Computed properties of Zr3Co2Sn3 (P-62m)

This crystal was built from Zr3Co2In3 (P-62m) by replacing In by Sn.

Method
We optimised the atoms and lattice with plane-wave r2SCAN in VASP, keeping the symmetry. We then ran TASK (VASP) on the result. For comparison we relaxed it with PBEsol (VASP) and the machine-learned potential PET-OMat-S.

Computing times, on virtual CPUs of a shared Intel Xeon server
Method | k-points | One run
r2SCAN (VASP) | 6×6×11 | not given
r2SCAN (GPAW) | 6×6×11 | 3.6 min on 8 CPUs
PBEsol (VASP) | 6×6×11 | not given
revTPSS (VASP) | 6×6×11 | not given
TASK (VASP) | 6×6×11 | not given
PET-OMat-S | n/a | under 1 s on 1 CPU
PBEsol+DMFT (w2dynamics) | 12×6×6 | not given
One run is the wall time to compute the 8-atom cell from scratch, at fixed geometry with those k-points, plus any analysis of its bands, orbitals and charges, which differs between methods. DMFT's k-points and times are for primitive cells, which can have fewer atoms, and one run covers its bands and all the iterations of its loop.

The properties listed below are for a state with no moment on Co. TASK is a meta-GGA for band gaps, whose exchange depends strongly on the kinetic energy density, with LDA correlation. The density of states is a broadened average over interpolated bands, and can be 20% or more from the value at the Fermi level itself.

Structure
The crystal is hexagonal (P-62m). Its primitive cell in extended XYZ format, in Å:
8
Lattice="7.2068 0 0 -3.6034 6.2412 0 0 0 3.3797" pbc="T T T"
Co 3.603 2.08 1.69
Co 0 4.161 1.69
Zr -2.146 3.716 0
Zr 4.291 0 0
Zr 1.458 2.525 0
Sn -0.917 1.588 1.69
Sn 1.834 0 1.69
Sn 2.686 4.653 1.69

Stability
At 0 K, PET-OMat-S finds it unstable, with imaginary vibration in a supercell of 32 atoms (down to 71i cm⁻¹).

Properties
Formation energy (eV/atom): r2SCAN gives −0.384, PBEsol gives −0.496, PET-OMat-S gives −0.438
Volume per atom (Å³): r2SCAN gives 19.00, PBEsol gives 18.53, PET-OMat-S gives 19.35
Bulk modulus (GPa): PET-OMat-S gives 109
Density of states at E_F (states/eV per atom): r2SCAN gives 0.67, PBEsol gives 0.70, TASK gives 0.61

It has no band gap in r2SCAN, and the states at the Fermi level are mainly Co d and Zr d. The hybrid HSE06 in the program VASP has no result, as it failed a test of convergence. Dynamical mean-field theory (PBEsol+DMFT in w2dynamics; U = 7.3 eV and J = 0.88 eV on Co d) describes the paramagnet at 600 K. Such results depend on U and J. The paramagnet is a Fermi liquid. It has a mass enhancement of 1.3 and no large unscreened d moment.